Relaxed structures: Au5Zn4Ge

Films of Au5Zn4Ge with (101) faces were cut to different thicknesses. Each has the bulk's composition, and bare surfaces. Indices refer to the conventional cell of the ordered crystal (P4/mmm). The in-plane lattice was held at the bulk's, and all atoms relaxed.

Au5Zn4Ge (P4/mmm), relaxed in PBEsol:
{"group": "P4/mmm", "cell": {"a": 3.204, "c": 15.405}, "sites": [["Au", "1a", 0, 0, 0], ["Au", "2g", 0, 0, 0.1943], ["Au", "2g", 0, 0, 0.3887], ["Ge", "1d", 0.5, 0.5, 0.5], ["Zn", "2h", 0.5, 0.5, 0.0969], ["Zn", "2h", 0.5, 0.5, 0.2911]]}

The (101) surface of Au5Zn4Ge (P4/mmm), 6.3 Å film, relaxed in PBEsol:
20
Lattice="15.7347 0 0 0 3.2042 0 0 0 18.666" pbc="T T F"
Ge 7.894 1.602 5.522
Au 9.763 0 6.236
Zn 5.797 1.602 6.977
Au 7.52 0 8.138
Au 11.783 0 8.116
Zn 13.834 1.602 8.056
Au 4.208 0 8.185
Zn 2.153 1.602 8.184
Au 0.119 0 8.275
Zn 9.622 1.602 8.363
Zn 4.155 1.602 10.303
Au 13.658 0 10.391
Au 6.258 0 10.528
Au 9.57 0 10.481
Zn 11.625 1.602 10.482
Au 1.995 0 10.551
Zn 15.678 1.602 10.61
Zn 7.98 1.602 11.689
Au 4.015 0 12.43
Ge 5.883 1.602 13.144

The (101) surface of Au5Zn4Ge (P4/mmm), 6.3 Å film, relaxed in r2SCAN:
20
Lattice="15.8817 0 0 0 3.2237 0 0 0 18.666" pbc="T T F"
Ge 7.948 1.612 5.47
Au 9.8 0 6.203
Zn 5.897 1.612 7.011
Au 11.936 0 7.999
Zn 13.984 1.612 8.064
Au 0.14 0 8.24
Au 4.239 0 8.162
Au 7.638 0 8.168
Zn 2.178 1.612 8.167
Zn 9.781 1.612 8.354
Zn 4.125 1.612 10.312
Au 13.766 0 10.426
Au 6.268 0 10.498
Au 9.668 0 10.504
Zn 11.728 1.612 10.499
Zn 15.804 1.612 10.602
Au 1.97 0 10.667
Zn 8.01 1.612 11.655
Au 4.106 0 12.463
Ge 5.959 1.612 13.196

The (101) surface of Au5Zn4Ge (P4/mmm), 9.4 Å film, relaxed in PBEsol:
30
Lattice="15.7347 0 0 0 3.2042 0 0 0 21.803" pbc="T T F"
Au 9.389 0 6.672
Zn 0.754 1.602 6.928
Au 12.064 0 7.333
Ge 7.415 1.602 7.31
Zn 4.016 1.602 7.427
Au 14.763 0 7.927
Au 2.239 0 8.334
Zn 10.34 1.602 8.561
Au 5.602 0 8.66
Zn 13.033 1.602 9.214
Au 8.394 0 9.541
Zn 0.464 1.602 9.7
Zn 3.84 1.602 10.189
Au 11.183 0 10.574
Au 14.43 0 10.901
Ge 6.562 1.602 10.901
Au 1.942 0 11.229
Zn 9.285 1.602 11.614
Zn 12.661 1.602 12.103
Au 4.731 0 12.262
Zn 0.092 1.602 12.589
Au 7.523 0 13.143
Zn 2.785 1.602 13.242
Au 10.886 0 13.469
Au 14.096 0 13.876
Zn 9.109 1.602 14.376
Au 1.061 0 14.47
Ge 5.71 1.602 14.493
Zn 12.371 1.602 14.875
Au 3.736 0 15.131

The (101) surface of Au5Zn4Ge (P4/mmm), 12.5 Å film, relaxed in PBEsol:
40
Lattice="15.7347 0 0 0 3.2042 0 0 0 24.9399" pbc="T T F"
Au 9.508 0 6.688
Zn 1.267 1.602 6.925
Au 12.238 0 7.166
Ge 7.584 1.602 7.391
Zn 5.043 1.602 7.467
Au 15.111 0 7.647
Au 3.032 0 7.885
Zn 10.515 1.602 8.515
Zn 13.421 1.602 8.857
Au 8.328 0 9.506
Zn 0.634 1.602 9.512
Au 5.353 0 9.579
Zn 3.217 1.602 10.128
Au 11.719 0 10.315
Au 14.539 0 10.742
Ge 6.724 1.602 11.194
Zn 9.839 1.602 11.249
Au 1.49 0 11.545
Au 4.154 0 12.218
Zn 12.792 1.602 12.178
Au 8.319 0 12.722
Zn 15.415 1.602 12.762
Au 10.983 0 13.395
Zn 2.633 1.602 13.691
Ge 5.749 1.602 13.746
Au 13.668 0 14.198
Au 0.753 0 14.625
Zn 9.256 1.602 14.812
Au 4.145 0 15.433
Au 7.12 0 15.361
Zn 11.838 1.602 15.428
Zn 14.786 1.602 16.083
Zn 1.957 1.602 16.425
Au 9.44 0 17.055
Au 13.097 0 17.293
Ge 4.889 1.602 17.549
Zn 7.43 1.602 17.473
Au 0.235 0 17.774
Zn 11.205 1.602 18.015
Au 2.965 0 18.252

The (101) surface of Au5Zn4Ge (P4/mmm), 12.5 Å film, relaxed in r2SCAN:
40
Lattice="15.8817 0 0 0 3.2237 0 0 0 24.9399" pbc="T T F"
Au 9.701 0 6.579
Au 12.519 0 6.971
Zn 1.434 1.612 6.989
Ge 7.76 1.612 7.182
Au 15.341 0 7.516
Zn 5.294 1.612 7.586
Au 3.254 0 7.821
Zn 10.845 1.612 8.266
Zn 13.627 1.612 8.783
Au 8.249 0 9.309
Zn 0.416 1.612 9.473
Au 5.345 0 9.797
Zn 3.205 1.612 10.107
Au 11.811 0 10.196
Zn 9.85 1.612 10.848
Au 14.543 0 10.873
Au 1.425 0 11.294
Ge 6.887 1.612 11.275
Zn 12.734 1.612 12.16
Au 3.927 0 12.373
Au 8.663 0 12.566
Zn 15.737 1.612 12.78
Au 11.164 0 13.646
Ge 5.703 1.612 13.665
Au 13.928 0 14.067
Zn 2.739 1.612 14.092
Au 0.778 0 14.744
Zn 9.384 1.612 14.833
Au 7.244 0 15.143
Zn 12.173 1.612 15.467
Au 4.34 0 15.631
Zn 14.844 1.612 16.157
Zn 1.744 1.612 16.674
Au 9.335 0 17.119
Au 13.13 0 17.424
Zn 7.295 1.612 17.354
Ge 4.829 1.612 17.758
Au 0.07 0 17.969
Zn 11.155 1.612 17.951
Au 2.888 0 18.361
